Ba2AgAs (Fm-3m)

This crystal was built from Sr2AgAs (Fm-3m) by replacing Sr by Ba.

r2SCAN: meta-GGA DFT (VASP), gave the structure
PBEsol: plane-wave DFT (Quantum ESPRESSO), relaxed for itself

Computing times, on virtual CPUs of a shared Intel Xeon server
Method | k-points | One run
r2SCAN (VASP) | 6×6×6 | not given
PBEsol (Quantum ESPRESSO) | 6×6×6 | 3.4 min on 1 CPU
r2SCAN+D3(BJ) (GPAW) | 6×6×6 | not given
HSE03 (VASP) | 4×4×4 | not given
HSE06 (VASP) | 4×4×4 | not given
One run is the wall time to compute the 4-atom cell from scratch, at fixed geometry with those k-points, plus any analysis of its bands, orbitals and charges, which differs between methods.

A mobility here is the drift mobility that phonons alone allow, with no impurities, defects or alloy disorder; a Hall mobility can be 0.6 to 2 times that. It is from the Boltzmann equation at the r2SCAN geometry, with bands fitted to a separate HSE06 run and spin–orbit coupling added. The phonons and couplings are PBEsol's, as the program for them takes no meta-GGA. The phonons are adjusted to match the speeds of sound and zone-centre vibrations of r2SCAN (VASP), and PBEsol's permittivity is lowered by a rule tuned to measured ones. In tests with r2SCAN the mobility was 0.7 to 1.2 times the highest measured one for the purest crystals (Si, Ge, GaAs and InP). Across 33 crystals this ratio was typically 1.3, as it was with PBEsol, and between 0.8 and 5 in four cases out of five. A change of under about 10% can be numerical.

The crystal is cubic (Fm-3m). Its primitive cell in POSCAR format:
Ba2AgAs
1.0
0 4.0155 4.0155
4.0155 0 4.0155
4.0155 4.0155 0
As Ba Ag
1 2 1
Direct
0.5 0.5 0.5
0.25 0.25 0.25
0.75 0.75 0.75
0 0 0

Band gap (eV): r2SCAN gives 0.45, PBEsol gives 0.12
Formation energy (eV/atom): r2SCAN gives −0.867, PBEsol gives −0.701
Volume per atom (Å³): r2SCAN gives 32.37, PBEsol gives 31.00
Electron mobility at 300 K (mean over directions), in cm²/(V s): r2SCAN gives 605

In r2SCAN the gap is indirect; the valence edge is mainly As p and Ag s; the conduction edge is mainly Ba d and Ag p.

At 0 K, r2SCAN finds no imaginary vibration at the zone centre, though the machine-learned potential PET-MAD-S 1.6 finds a vibration that is very soft or unstable.